Relaxed structures: InGaAl2N4

In InGaAl2N4, every Al atom was replaced by B, Sc or Sb. Each began in the structure of InGaAl2N4, and the atoms and the lattice relaxed within its symmetry.

InGaSc2N4 (R3m), relaxed in PBE (VASP):
{"group": "R3m", "cell": {"a": 3.436, "c": 33.55}, "sites": [["Ga", "3a", 0, 0, 0.5004], ["In", "3a", 0, 0, 0.7518], ["N", "3a", 0, 0, 0.1851], ["N", "3a", 0, 0, 0.4423], ["N", "3a", 0, 0, 0.6864], ["N", "3a", 0, 0, 0.9362], ["Sc", "3a", 0, 0, 0.2484], ["Sc", "3a", 0, 0, 0.9994]]}

InGaSb2N4 (R3m), held on the lattice of InGaAl2N4, relaxed in PBE (VASP):
{"group": "R3m", "cell": {"a": 3.246, "c": 32.124}, "sites": [["Ga", "3a", 0, 0, 0.494], ["In", "3a", 0, 0, 0.2401], ["N", "3a", 0, 0, 0.0978], ["N", "3a", 0, 0, 0.3045], ["N", "3a", 0, 0, 0.5523], ["N", "3a", 0, 0, 0.814], ["Sb", "3a", 0, 0, 0.0021], ["Sb", "3a", 0, 0, 0.7452]]}
